Relaxed structures: SnGe2SiO8

In SnGe2SiO8, every Sn atom was replaced by Hf or Pb. Each began in the structure of SnGe2SiO8, and the atoms and the lattice relaxed within its symmetry.

SnGe2SiO8 (P2), relaxed in PBE (VASP):
{"group": "P2", "cell": {"a": 4.446, "b": 5.427, "c": 4.873, "beta": 92.17}, "sites": [["Ge", "1a", 0, 0.8442, 0], ["Ge", "1d", 0.5, 0.6696, 0.5], ["O", "2e", 0.2016, 0.1062, 0.198], ["O", "2e", 0.2347, 0.8967, 0.6724], ["O", "2e", 0.251, 0.3794, 0.6441], ["O", "2e", 0.2675, 0.6234, 0.1724], ["Si", "1b", 0, 0.1517, 0.5], ["Sn", "1c", 0.5, 0.3234, 0]]}

SnGe2SiO8 (P2), relaxed in PBEsol (SIESTA):
{"group": "P2", "cell": {"a": 4.433, "b": 5.39, "c": 4.864, "beta": 92.49}, "sites": [["Ge", "1a", 0, 0.841, 0], ["Ge", "1d", 0.5, 0.6722, 0.5], ["O", "2e", 0.203, 0.1032, 0.201], ["O", "2e", 0.2376, 0.9017, 0.6749], ["O", "2e", 0.2484, 0.3842, 0.6446], ["O", "2e", 0.2649, 0.6185, 0.1734], ["Si", "1b", 0, 0.1537, 0.5], ["Sn", "1c", 0.5, 0.318, 0]]}

PbGe2SiO8 (P2), relaxed in PBEsol (SIESTA):
{"group": "P2", "cell": {"a": 4.527, "b": 5.444, "c": 4.931, "beta": 94.06}, "sites": [["Ge", "1a", 0, 0.839, 0], ["Ge", "1d", 0.5, 0.6803, 0.5], ["O", "2e", 0.1873, 0.098, 0.2091], ["O", "2e", 0.243, 0.9033, 0.6794], ["O", "2e", 0.2452, 0.3877, 0.6332], ["O", "2e", 0.2619, 0.6233, 0.1773], ["Pb", "1c", 0.5, 0.3049, 0], ["Si", "1b", 0, 0.1512, 0.5]]}

PbGe2SiO8 (P2), held on the lattice of SnGe2SiO8, relaxed in PBE (VASP):
{"group": "P2", "cell": {"a": 4.446, "b": 5.427, "c": 4.873, "beta": 92.17}, "sites": [["Ge", "1a", 0, 0.8402, 0], ["Ge", "1d", 0.5, 0.6734, 0.5], ["O", "2e", 0.189, 0.0993, 0.2038], ["O", "2e", 0.2421, 0.8987, 0.6755], ["O", "2e", 0.2468, 0.3845, 0.633], ["O", "2e", 0.2624, 0.6281, 0.1769], ["Pb", "1c", 0.5, 0.3137, 0], ["Si", "1b", 0, 0.1515, 0.5]]}
